Relaxed structures: Mg6MnFeO8

In Mg6MnFeO8, one O atom in 16 (next to 6 Mg) was replaced by N or S. All runs used one cell of 32 atoms, in which the atoms and the lattice relaxed.

Mg6MnFeO8 (P4/mmm), spin-polarized, relaxed in r2SCAN (doubtful: the run may have ended in a false, metastable or unconverged electronic or spin state):
{"group": "P4/mmm", "cell": {"a": 4.235, "c": 8.578}, "sites": [["Fe", "1d", 0.5, 0.5, 0.5], ["Mg", "1a", 0, 0, 0], ["Mg", "1b", 0, 0, 0.5], ["Mg", "4i", 0, 0.5, 0.2515], ["Mn", "1c", 0.5, 0.5, 0], ["O", "2e", 0, 0.5, 0.5], ["O", "2f", 0, 0.5, 0], ["O", "2g", 0, 0, 0.2506], ["O", "2h", 0.5, 0.5, 0.2498]]}

Mg6MnFeO8 (P4/mmm), spin-polarized, relaxed in PBEsol:
{"group": "P4/mmm", "cell": {"a": 4.226, "c": 8.567}, "sites": [["Fe", "1d", 0.5, 0.5, 0.5], ["Mg", "1a", 0, 0, 0], ["Mg", "1b", 0, 0, 0.5], ["Mg", "4i", 0, 0.5, 0.2531], ["Mn", "1c", 0.5, 0.5, 0], ["O", "2e", 0, 0.5, 0.5], ["O", "2f", 0, 0.5, 0], ["O", "2g", 0, 0, 0.25], ["O", "2h", 0.5, 0.5, 0.2481]]}

N substituting for O (next to 6 Mg) in Mg6MnFeO8 (P4/mmm), 1 in 16, spin-polarized, relaxed in r2SCAN:
{"group": "I4mm", "cell": {"a": 6.021, "c": 16.998}, "sites": [["Fe", "4b", 0, 0.5, 0.2493], ["Mg", "2a", 0, 0, 0.0029], ["Mg", "2a", 0, 0, 0.2471], ["Mg", "2a", 0, 0, 0.5002], ["Mg", "2a", 0, 0, 0.7497], ["Mg", "8c", 0.2443, 0.2443, 0.1261], ["Mg", "8c", 0.25, 0.25, 0.3741], ["Mn", "4b", 0, 0.5, 0.0008], ["N", "2a", 0, 0, 0.1247], ["O", "2a", 0, 0, 0.3734], ["O", "2a", 0, 0, 0.6247], ["O", "2a", 0, 0, 0.8767], ["O", "4b", 0, 0.5, 0.1294], ["O", "4b", 0, 0.5, 0.3712], ["O", "8c", 0.2461, 0.2461, 0.4975], ["O", "8c", 0.2462, 0.2462, 0.7521]]}

N substituting for O (next to 6 Mg) in Mg6MnFeO8 (P4/mmm), 1 in 16, spin-polarized, relaxed in PBEsol:
{"group": "I4mm", "cell": {"a": 5.978, "c": 17.121}, "sites": [["Fe", "4b", 0, 0.5, 0.2495], ["Mg", "2a", 0, 0, 0.0034], ["Mg", "2a", 0, 0, 0.2467], ["Mg", "2a", 0, 0, 0.5003], ["Mg", "2a", 0, 0, 0.7496], ["Mg", "8c", 0.2448, 0.2448, 0.1262], ["Mg", "8c", 0.25, 0.25, 0.3741], ["Mn", "4b", 0, 0.5, 0.0008], ["N", "2a", 0, 0, 0.1248], ["O", "2a", 0, 0, 0.3734], ["O", "2a", 0, 0, 0.6249], ["O", "2a", 0, 0, 0.8764], ["O", "4b", 0, 0.5, 0.1253], ["O", "4b", 0, 0.5, 0.3749], ["O", "8c", 0.2464, 0.2464, 0.4976], ["O", "8c", 0.2466, 0.2466, 0.752]]}

S substituting for O (next to 6 Mg) in Mg6MnFeO8 (P4/mmm), 1 in 16, spin-polarized, relaxed in r2SCAN:
{"group": "I4mm", "cell": {"a": 6.108, "c": 17.407}, "sites": [["Fe", "4b", 0, 0.5, 0.2501], ["Mg", "2a", 0, 0, 0.2592], ["Mg", "2a", 0, 0, 0.4934], ["Mg", "2a", 0, 0, 0.7561], ["Mg", "2a", 0, 0, 0.9899], ["Mg", "8c", 0.2335, 0.2335, 0.6265], ["Mg", "8c", 0.2499, 0.2499, 0.3744], ["Mn", "4b", 0, 0.5, 0.0003], ["O", "2a", 0, 0, 0.374], ["O", "2a", 0, 0, 0.6265], ["O", "2a", 0, 0, 0.8749], ["O", "4b", 0, 0.5, 0.1256], ["O", "4b", 0, 0.5, 0.3743], ["O", "8c", 0.2447, 0.2447, 0.4965], ["O", "8c", 0.2472, 0.2472, 0.7529], ["S", "2a", 0, 0, 0.1242]]}

S substituting for O (next to 6 Mg) in Mg6MnFeO8 (P4/mmm), 1 in 16, spin-polarized, relaxed in PBEsol:
{"group": "I4mm", "cell": {"a": 6.082, "c": 17.41}, "sites": [["Fe", "4b", 0, 0.5, 0.2505], ["Mg", "2a", 0, 0, 0.2586], ["Mg", "2a", 0, 0, 0.494], ["Mg", "2a", 0, 0, 0.756], ["Mg", "2a", 0, 0, 0.9898], ["Mg", "8c", 0.2337, 0.2337, 0.6277], ["Mg", "8c", 0.2496, 0.2496, 0.3738], ["Mn", "4b", 0, 0.5, 0.0005], ["O", "2a", 0, 0, 0.3738], ["O", "2a", 0, 0, 0.6255], ["O", "2a", 0, 0, 0.875], ["O", "4b", 0, 0.5, 0.1247], ["O", "4b", 0, 0.5, 0.3753], ["O", "8c", 0.2452, 0.2452, 0.4965], ["O", "8c", 0.2456, 0.2456, 0.7524], ["S", "2a", 0, 0, 0.1238]]}
